Relaxed structures: Li4CuCl5

In Li4CuCl5, one Li atom in 16 (site 3 of 4) was replaced by Mg, Pd or Hg. All runs used one cell of 40 atoms, in which the atoms and the lattice relaxed.

Mg substituting for Li (site 3 of 4) in Li4CuCl5 (R3m), 1 in 16, spin-polarized, relaxed in r2SCAN:
{"group": "R3m", "cell": {"a": 7.803, "c": 46.933}, "sites": [["Cl", "3a", 0, 0, 0.0432], ["Cl", "3a", 0, 0, 0.25], ["Cl", "3a", 0, 0, 0.4504], ["Cl", "3a", 0, 0, 0.6496], ["Cl", "3a", 0, 0, 0.8506], ["Cl", "9b", 0.1669, 0.3338, 0.584], ["Cl", "9b", 0.167, 0.3339, 0.1841], ["Cl", "9b", 0.1684, 0.3369, 0.9832], ["Cl", "9b", 0.1687, 0.3374, 0.7836], ["Cl", "9b", 0.1687, 0.3375, 0.3819], ["Cu", "3a", 0, 0, 0.6995], ["Cu", "9b", 0.1728, 0.3456, 0.0342], ["Li", "3a", 0, 0, 0.301], ["Li", "3a", 0, 0, 0.5012], ["Li", "3a", 0, 0, 0.9019], ["Li", "9b", 0.0077, 0.5039, 0.0981], ["Li", "9b", 0.1672, 0.3343, 0.2352], ["Li", "9b", 0.1672, 0.3344, 0.8357], ["Li", "9b", 0.1674, 0.3348, 0.6354], ["Mg", "3a", 0, 0, 0.094]]}

Mg substituting for Li (site 3 of 4) in Li4CuCl5 (R3m), 1 in 16, spin-polarized, relaxed in PBEsol:
{"group": "R3m", "cell": {"a": 7.741, "c": 46.664}, "sites": [["Cl", "3a", 0, 0, 0.1503], ["Cl", "3a", 0, 0, 0.3509], ["Cl", "3a", 0, 0, 0.542], ["Cl", "3a", 0, 0, 0.7502], ["Cl", "3a", 0, 0, 0.9502], ["Cl", "9b", 0.1668, 0.3337, 0.0845], ["Cl", "9b", 0.1671, 0.3342, 0.6842], ["Cl", "9b", 0.1677, 0.3354, 0.2835], ["Cl", "9b", 0.1683, 0.3367, 0.8812], ["Cl", "9b", 0.1688, 0.3375, 0.4837], ["Cu", "3a", 0, 0, 0.1998], ["Cu", "9b", 0.1723, 0.3446, 0.5342], ["Li", "3a", 0, 0, 0.001], ["Li", "3a", 0, 0, 0.4021], ["Li", "3a", 0, 0, 0.8011], ["Li", "9b", 0.0075, 0.5037, 0.5978], ["Li", "9b", 0.1671, 0.3341, 0.3355], ["Li", "9b", 0.1673, 0.3346, 0.1358], ["Li", "9b", 0.1673, 0.3347, 0.7353], ["Mg", "3a", 0, 0, 0.5933]]}

Pd substituting for Li (site 3 of 4) in Li4CuCl5 (R3m), 1 in 16, spin-polarized, relaxed in r2SCAN:
40
Lattice="-7.6234 0 0 3.8117 6.7535 0.0572 0 -4.637 -15.671" pbc="T T T"
Li -1.912 -1.191 -15.634
Li 1.9 -1.189 -15.554
Cl -3.811 -2.338 -14.819
Cl -0.012 -2.338 -14.819
Cl -1.912 1.035 -14.844
Cl 1.9 1.067 -14.827
Li -3.821 -2.368 -12.46
Li -0.002 -2.368 -12.46
Li -1.912 0.99 -12.497
Li 1.9 1.037 -12.469
Cl -3.822 -0.128 -11.662
Cl -0.001 -0.128 -11.662
Cl -1.912 3.193 -11.644
Cl 1.9 3.245 -11.596
Li -3.825 -0.131 -9.3
Li 0.002 -0.131 -9.3
Li -1.912 3.083 -9.292
Li 1.9 3.241 -9.239
Cl -5.723 -1.418 -8.691
Cl -1.912 -1.266 -8.53
Cl -3.853 2.07 -8.414
Cl 0.03 2.07 -8.414
Cu -5.723 -1.791 -6.448
Cu -1.912 -1.025 -6.207
Cu -4.173 2.162 -5.986
Cu 0.35 2.162 -5.986
Cl -5.723 0.483 -5.743
Cl -1.912 1.115 -5.491
Cl -3.905 4.342 -5.46
Cl 0.081 4.342 -5.46
Pd -5.723 1.757 -3.769
Li -1.912 1.225 -3.111
Li -3.776 4.699 -3.043
Li -0.047 4.699 -3.043
Cl -3.853 0.161 -2.39
Cl 0.03 0.161 -2.39
Cl -1.912 3.475 -2.331
Cl 1.9 3.622 -2.251
Li -3.833 0.095 -0.048
Li 0.01 0.095 -0.048

Pd substituting for Li (site 3 of 4) in Li4CuCl5 (R3m), 1 in 16, spin-polarized, relaxed in PBEsol:
40
Lattice="-7.5564 0 0 3.7782 6.7161 0.0489 0 -4.5931 -15.5361" pbc="T T T"
Li -1.895 -1.167 -15.507
Li 1.883 -1.181 -15.447
Cl -3.776 -2.316 -14.691
Cl -0.013 -2.316 -14.691
Cl -1.895 1.047 -14.725
Cl 1.883 1.066 -14.727
Li -1.895 1 -12.392
Li 1.883 1.046 -12.379
Li -3.788 -2.342 -12.344
Li -0.001 -2.342 -12.344
Cl -3.791 -0.113 -11.557
Cl 0.002 -0.113 -11.557
Cl -1.895 3.185 -11.528
Cl 1.883 3.234 -11.49
Li -3.794 -0.108 -9.207
Li 0.005 -0.108 -9.207
Li -1.895 3.073 -9.187
Li 1.883 3.243 -9.144
Cl -5.673 -1.397 -8.604
Cl -1.895 -1.238 -8.448
Cl -3.826 2.072 -8.308
Cl 0.036 2.072 -8.308
Cu -5.673 -1.728 -6.378
Cu -1.895 -1.04 -6.144
Cu -4.123 2.147 -5.922
Cu 0.334 2.147 -5.922
Cl -5.673 0.486 -5.679
Cl -1.895 1.096 -5.473
Cl -3.869 4.327 -5.447
Cl 0.079 4.327 -5.447
Pd -5.673 1.739 -3.753
Li -1.895 1.236 -3.106
Li -3.747 4.68 -3.046
Li -0.042 4.68 -3.046
Cl -3.833 0.179 -2.396
Cl 0.043 0.179 -2.396
Cl -1.895 3.468 -2.322
Cl 1.883 3.578 -2.273
Li -3.799 0.093 -0.066
Li 0.01 0.093 -0.066

Hg substituting for Li (site 3 of 4) in Li4CuCl5 (R3m), 1 in 16, spin-polarized, relaxed in r2SCAN:
40
Lattice="-7.7061 0.0538 -0.0788 3.8065 6.7005 0.0788 -0.1306 -4.5783 -15.9547" pbc="T T T"
Li -5.831 -1.064 -15.789
Li -0.034 2.188 -15.711
Cl -3.912 -2.255 -15.067
Cl -0.096 -2.279 -15.125
Cl -2.025 1.062 -15.125
Cl 1.916 1.11 -14.915
Li -0.141 -2.303 -12.764
Li -2.068 1.035 -12.764
Li -3.954 -2.28 -12.696
Li 1.828 1.059 -12.579
Cl -2.133 3.275 -11.993
Cl -3.971 -0.05 -11.86
Cl -0.145 -0.08 -11.912
Cl 1.775 3.292 -11.782
Li -2.252 3.206 -9.653
Li -4.02 -0.073 -9.493
Li -0.167 -0.093 -9.537
Li 1.73 3.261 -9.414
Cl -5.965 -1.304 -8.962
Cl -0.308 2.192 -8.883
Cl -2.088 -1.202 -8.711
Cl -4.09 2.145 -8.606
Cu -5.96 -1.452 -6.649
Cu -0.434 2.27 -6.57
Cu -2.054 -1.183 -6.387
Cl 1.361 0.789 -6.241
Cu -4.358 1.99 -6.165
Cl -2.181 1.03 -5.654
Cl -4.1 4.356 -5.654
Cl -0.223 4.378 -5.61
Hg -5.061 1.584 -3.737
Li -1.733 1.146 -3.189
Li -3.777 4.686 -3.189
Li 0.039 4.529 -3.091
Cl 0.255 0.151 -2.449
Cl -1.912 3.402 -2.422
Cl -3.482 -0.066 -2.155
Cl 2.006 3.723 -2.076
Li -7.578 0.131 -0.133
Li -1.878 3.422 -0.016

Hg substituting for Li (site 3 of 4) in Li4CuCl5 (R3m), 1 in 16, spin-polarized, relaxed in PBEsol:
40
Lattice="-7.6539 0.0486 -0.0934 3.7848 6.6528 0.0934 -0.1644 -4.5625 -15.8179" pbc="T T T"
Li -5.828 -1.076 -15.675
Li -0.065 2.149 -15.582
Cl -3.921 -2.26 -14.953
Cl -0.129 -2.283 -14.999
Cl -2.045 1.035 -14.999
Cl 1.875 1.086 -14.784
Li -3.956 -2.281 -12.589
Li -0.168 -2.305 -12.649
Li -2.083 1.012 -12.649
Li 1.789 1.036 -12.458
Cl -2.143 3.234 -11.867
Cl -3.973 -0.068 -11.751
Cl -0.173 -0.096 -11.804
Cl 1.737 3.251 -11.658
Li -2.252 3.171 -9.534
Li -4.019 -0.081 -9.394
Li -0.195 -0.109 -9.444
Li 1.702 3.219 -9.301
Cl -5.955 -1.295 -8.868
Cl -0.317 2.149 -8.774
Cl -2.103 -1.211 -8.635
Cl -4.083 2.114 -8.501
Cu -5.976 -1.41 -6.583
Cu -0.428 2.188 -6.489
Cu -2.091 -1.204 -6.337
Cl 1.364 0.791 -6.072
Cu -4.298 1.99 -6.11
Cl -2.184 0.985 -5.626
Cl -4.111 4.322 -5.626
Cl -0.266 4.317 -5.607
Hg -4.966 1.604 -3.665
Li -1.702 1.134 -3.2
Li -3.741 4.666 -3.2
Li 0.024 4.485 -3.138
Cl 0.285 0.168 -2.447
Cl -1.903 3.372 -2.421
Cl -3.438 -0.093 -2.175
Cl 1.982 3.727 -2.082
Li -7.526 0.126 -0.167
Li -1.862 3.396 -0.031
